Relaxed structures: Y3Cu2Zn4

The outermost plane of Y on both faces of a (001) film of Y3Cu2Zn4 was replaced by Sc, La or Lu. The film has 9 atoms in its cell. They relaxed, at the in-plane lattice that an earlier step gave it.

A (001) film of Y3Cu2Zn4, about 8 Å thick (on the ordered crystal's own axes), relaxed in PBEsol:
9
Lattice="5.5739 -0.0001 0 -1.6755 3.9839 0 0 0 18.6521" pbc="T T F"
Zn 1.597 3.016 6.537
Y 4.33 1.821 6.815
Cu 1.54 0.648 7.256
Zn 3.665 3.886 8.851
Y 0.899 2.722 9.326
Zn 3.707 1.559 9.801
Cu 1.933 0.813 11.396
Y 3.042 3.624 11.837
Zn 0.201 2.429 12.115

A (001) film of Y3Cu2Zn4, about 8 Å thick (on the ordered crystal's own axes), relaxed in r2SCAN:
9
Lattice="5.5739 -0.0001 0 -1.6755 3.9839 0 0 0 18.6521" pbc="T T F"
Zn 1.448 2.953 6.438
Y 4.208 1.77 6.752
Cu 1.433 0.603 7.151
Zn 3.652 3.88 8.824
Y 0.899 2.722 9.326
Zn 3.72 1.565 9.828
Cu 2.041 0.858 11.501
Y 3.164 3.675 11.901
Zn 0.35 2.492 12.214

A (001) film of Y3Cu2Zn4, about 8 Å thick (on the ordered crystal's own axes), with Sc for the outermost Y, relaxed in PBEsol:
9
Lattice="5.5739 -0.0001 0 -1.6755 3.9839 0 0 0 18.577" pbc="T T F"
Zn 1.708 3.063 6.622
Sc 4.358 1.833 7.01
Cu 1.575 0.662 7.248
Zn 3.65 3.879 8.764
Y 0.899 2.722 9.289
Zn 3.722 1.565 9.813
Cu 1.899 0.799 11.329
Sc 3.014 3.612 11.567
Zn 0.09 2.382 11.955

A (001) film of Y3Cu2Zn4, about 8 Å thick (on the ordered crystal's own axes), with Sc for the outermost Y, relaxed in r2SCAN:
9
Lattice="5.5739 -0.0001 0 -1.6755 3.9839 0 0 0 18.577" pbc="T T F"
Zn 1.569 3.004 6.538
Sc 4.258 1.791 6.974
Cu 1.472 0.619 7.146
Zn 3.621 3.867 8.73
Y 0.899 2.722 9.289
Zn 3.751 1.577 9.847
Cu 2.002 0.842 11.431
Sc 3.115 3.654 11.603
Zn 0.229 2.441 12.039

A (001) film of Y3Cu2Zn4, about 8 Å thick (on the ordered crystal's own axes), with La for the outermost Y, relaxed in PBEsol:
9
Lattice="5.5739 -0.0001 0 -1.6755 3.9839 0 0 0 18.577" pbc="T T F"
La 4.422 1.86 6.52
Zn 1.671 3.047 6.504
Cu 1.618 0.68 7.255
Zn 3.669 3.887 8.819
Y 0.899 2.722 9.289
Zn 3.703 1.557 9.758
Cu 1.856 0.781 11.322
Zn 0.128 2.398 12.073
La 2.95 3.585 12.057

A (001) film of Y3Cu2Zn4, about 8 Å thick (on the ordered crystal's own axes), with La for the outermost Y, relaxed in r2SCAN:
9
Lattice="5.5739 -0.0001 0 -1.6755 3.9839 0 0 0 18.577" pbc="T T F"
La 4.376 1.84 6.414
Zn 1.614 3.023 6.445
Cu 1.565 0.658 7.195
Zn 3.652 3.88 8.787
Y 0.899 2.722 9.289
Zn 3.72 1.564 9.79
Cu 1.909 0.803 11.382
Zn 0.184 2.422 12.132
La 2.996 3.604 12.163

A (001) film of Y3Cu2Zn4, about 8 Å thick (on the ordered crystal's own axes), with Lu for the outermost Y, relaxed in PBEsol:
9
Lattice="5.5739 -0.0001 0 -1.6755 3.9839 0 0 0 18.577" pbc="T T F"
Zn 1.619 3.025 6.522
Lu 4.339 1.825 6.874
Cu 1.542 0.648 7.214
Zn 3.669 3.887 8.808
Y 0.899 2.722 9.289
Zn 3.703 1.557 9.77
Cu 1.932 0.812 11.363
Lu 3.033 3.62 11.703
Zn 0.179 2.42 12.055

A (001) film of Y3Cu2Zn4, about 8 Å thick (on the ordered crystal's own axes), with Lu for the outermost Y, relaxed in r2SCAN:
9
Lattice="5.5739 -0.0001 0 -1.6755 3.9839 0 0 0 18.577" pbc="T T F"
Zn 1.444 2.951 6.411
Lu 4.194 1.764 6.832
Cu 1.413 0.594 7.092
Zn 3.647 3.878 8.772
Y 0.899 2.722 9.289
Zn 3.725 1.567 9.806
Cu 2.06 0.867 11.485
Lu 3.178 3.681 11.745
Zn 0.355 2.493 12.166
